Relaxed structures: TiCoNiSi6

One point defect at a time was put into TiCoNiSi6: Si vacancy (next to 3 Co, 1 Ni and 6 Si); H interstitial. The perfect cell has 36 atoms. Its lattice was held, and the atoms relaxed.

A neutral Si vacancy (next to 3 Co, 1 Ni and 6 Si) in TiCoNiSi6 (P3m1), 36-atom cell, relaxed in PBE:
{"group": "P3m1", "cell": {"a": 7.385, "c": 10.858}, "sites": [["Co", "1b", "1/3", "2/3", 0.9818], ["Co", "3d", 0.3316, 0.1658, 0.9824], ["Ni", "1a", 0, 0, 0.6847], ["Ni", "3d", 0.5003, 0.0005, 0.6832], ["Si", "1a", 0, 0, 0.4735], ["Si", "1b", "1/3", "2/3", 0.1899], ["Si", "1b", "1/3", "2/3", 0.7711], ["Si", "1c", "2/3", "1/3", 0.0647], ["Si", "1c", "2/3", "1/3", 0.5943], ["Si", "3d", 0.0002, 0.5001, 0.903], ["Si", "3d", 0.1663, 0.3327, 0.5917], ["Si", "3d", 0.1668, 0.3336, 0.0721], ["Si", "3d", 0.328, 0.164, 0.7713], ["Si", "3d", 0.3311, 0.1656, 0.1913], ["Si", "3d", 0.5004, 0.0008, 0.4728], ["Ti", "1c", "2/3", "1/3", 0.3312], ["Ti", "3d", 0.1659, 0.3319, 0.3338]]}

A neutral H interstitial in TiCoNiSi6 (P3m1), 36-atom cell, relaxed in PBE:
37
Lattice="3.6926 -6.3957 0 -7.3851 0 0 0 0 -10.8575" pbc="T T T"
Co -0.009 -6.385 -10.677
Co -5.542 -3.191 -10.67
Co 3.678 -6.389 -10.649
Co -1.855 -3.18 -10.649
Si -3.7 -4.254 -9.809
Si -0.004 -4.257 -9.818
Si -5.542 -1.058 -9.818
Si -1.855 -1.056 -9.811
Si -3.69 -6.388 -8.366
Si 0.008 -6.395 -8.381
Si -1.847 -3.196 -8.366
Si 1.839 -3.189 -8.375
Ni -3.703 -4.253 -7.42
Ni 0.001 -4.272 -7.43
Ni -5.527 -1.055 -7.43
Ni -1.831 -1.069 -7.434
Si -1.853 -5.32 -6.41
Si 1.849 -5.338 -6.417
Si -3.68 -2.122 -6.417
Si 0.033 -2.146 -6.43
Si -1.801 -1.086 -5.155
Si -3.697 -4.256 -5.123
Si 0.01 -4.28 -5.126
Si -5.515 -1.059 -5.126
Ti 1.824 -5.401 -3.603
Ti -1.847 -5.324 -3.613
Ti 0.043 -2.151 -3.629
Ti -3.638 -2.069 -3.603
H -2.437 -0.72 -2.87
Si -0.076 -6.347 -2.053
Si -5.518 -3.205 -2.081
Si -1.826 -3.212 -2.062
Si -7.358 -0.003 -2.062
Si 1.843 -5.321 -0.759
Si -3.697 -2.125 -0.759
Si -0.001 -2.126 -0.774
Si -1.883 -5.303 -0.7
